Relaxed structures: Bi2Sb2SeS3Te2

One point defect at a time was put into a sheet of Bi2Sb2SeS3Te2: S-on-Sb antisite (3-fold site); S vacancy (site 1 of 3); Te vacancy (next to 2 Bi and 4 Sb). The perfect cell has 20 atoms. Its lattice was held, and the atoms relaxed.

A sheet of Bi2Sb2SeS3Te2, relaxed in PBE (VASP):
20
Lattice="4.1463 7.1811 0 -8.2926 0 0 0 0 20.1116" pbc="T T F"
S -6.219 1.111 6.488
S -2.073 1.111 6.488
S -4.146 4.885 6.544
S 0 4.885 6.544
Bi -4.146 2.388 7.798
Bi 0 2.388 7.798
Sb -2.073 5.987 7.903
Sb 2.073 5.987 7.903
Te -4.146 0.016 9.983
Te 0 0.016 9.983
Te -2.073 3.592 9.994
Te 2.073 3.592 9.994
Sb -6.219 1.142 12.148
Sb -2.073 1.142 12.148
Bi -4.146 4.81 12.106
Bi 0 4.81 12.106
S -2.073 6.088 13.493
S 2.073 6.088 13.493
Se -4.146 2.296 13.665
Se 0 2.296 13.665

A neutral S-on-Sb antisite (3-fold site) in a sheet of Bi2Sb2SeS3Te2, 20-atom cell, relaxed in PBE (VASP):
20
Lattice="4.1463 7.1811 0 -8.2926 0 0 0 0 20.1116" pbc="T T F"
S -2.073 1.93 6.197
S -4.558 4.803 6.466
S 0.412 4.803 6.466
S -6.219 1.071 6.628
S 2.073 5.478 7.443
Bi -4.067 2.444 7.789
Bi -0.08 2.444 7.789
Sb -2.073 6.218 8.213
Te 0.041 7.141 9.981
Te 4.105 7.141 9.981
Te -6.219 3.52 10.109
Te -2.073 3.558 10.076
Sb -6.219 1.08 11.983
Bi -4.155 4.78 12.17
Bi 0.008 4.78 12.17
Sb -2.073 1.204 12.356
S -2.073 6.04 13.48
S 2.073 6.089 13.56
Se -4.153 2.234 13.694
Se 0.007 2.234 13.694

A neutral S vacancy (site 1 of 3) in a sheet of Bi2Sb2SeS3Te2, 20-atom cell, relaxed in PBE (VASP):
19
Lattice="4.1463 7.1811 0 -8.2926 0 0 0 0 20.1116" pbc="T T F"
S -6.219 1.056 6.481
S -2.073 1.118 6.528
S -4.095 4.861 6.539
S -0.051 4.861 6.539
Sb -2.073 5.994 7.725
Bi -4.091 2.398 7.809
Bi -0.055 2.398 7.809
Sb 2.073 5.988 8.036
Te -6.219 3.577 10.017
Te -4.136 7.171 9.972
Te -0.01 7.171 9.972
Te -2.073 3.589 10.082
Sb -2.073 1.19 11.884
Bi -4.321 4.837 12.158
Bi 0.175 4.837 12.158
Sb -6.219 1.118 12.307
S -2.073 6.071 13.514
Se -4.146 2.336 13.606
Se 0 2.336 13.606

A neutral Te vacancy (next to 2 Bi and 4 Sb) in a sheet of Bi2Sb2SeS3Te2, 20-atom cell, spin-polarized, relaxed in PBE (VASP):
19
Lattice="4.1463 7.1811 0 -8.2926 0 0 0 0 20.1116" pbc="T T F"
S -6.225 1.103 6.501
S -2.067 1.103 6.501
S -4.146 4.962 6.512
S 0 4.948 6.753
Bi 0 2.441 7.84
Bi -4.146 2.268 7.937
Sb -2.241 6.057 7.895
Sb 2.241 6.057 7.895
Te -2.071 3.595 10.008
Te 2.071 3.595 10.008
Te 0 7.16 10.009
Bi -4.146 5.028 12.009
Sb -6.274 1.046 12.063
Sb -2.019 1.046 12.063
Bi 0 4.687 12.204
Se -4.146 2.281 13.342
S -2.068 6.066 13.513
S 2.068 6.066 13.513
Se 0 2.289 13.699
